Crystal record: Ir2Si3 (P-4c2)

Ir2Si3 was built from Co2Si3 (P-4c2) by replacing Co by Ir.

We optimised the atoms and lattice with plane-wave r2SCAN in VASP, keeping the symmetry. We then ran N12 (VASP) on the result. For comparison we relaxed it with PBEsol (VASP) and the machine-learned potential MACE-MPA-0.

Computing times, on virtual CPUs of a shared Intel Xeon server
Method | k-points | One run
r2SCAN (VASP) | 6×6×4 | not given
r2SCAN (GPAW) | 6×6×4 | 8.9 min on 8 CPUs
PBEsol (VASP) | 6×6×4 | not given
N12 (VASP) | 6×6×4 | not given
MACE-MPA-0 | n/a | under 1 s on 1 CPU
One run is the wall time to compute the 20-atom cell from scratch, at fixed geometry with those k-points, plus any analysis of its bands, orbitals and charges, which differs between methods.

A machine-learned potential finds that this structure, once disturbed, distorts and gains at least 100 meV per atom. N12 is a nonseparable gradient functional of the Minnesota family, fitted to molecules and solids. The density of states is a broadened average over interpolated bands, and can be 20% or more from the value at the Fermi level itself.

data_Ir2Si3
_symmetry_space_group_name_H-M 'P-4c2'
_symmetry_Int_Tables_number 116
_cell_length_a 5.768
_cell_length_b 5.768
_cell_length_c 8.68
_cell_angle_alpha 90
_cell_angle_beta 90
_cell_angle_gamma 90
loop_
_atom_site_label
_atom_site_fract_x
_atom_site_fract_y
_atom_site_fract_z
Si1 0.3402 0.3402 0.25
Si2 0.6849 0.143 0.0977
Ir1 0 0 0.25
Ir2 0.5 0.5 0
Ir3 0 0.5 0.139

Method | Formation energy (eV/atom) | Volume per atom (Å³) | Density of states within 0.4 eV of E_F (states/eV per atom)
r2SCAN | −0.361 | 14.44 | 0.45
PBEsol | −0.434 | 14.33 | 0.50
MACE-MPA-0 | −0.450 | 14.09 | n/a
N12 | n/a | n/a | 0.51

It has no band gap in r2SCAN, and the states at the Fermi level are mainly Ir d.

At 0 K, MACE-MPA-0 finds it unstable, with imaginary vibration at the zone centre (down to 55i cm⁻¹).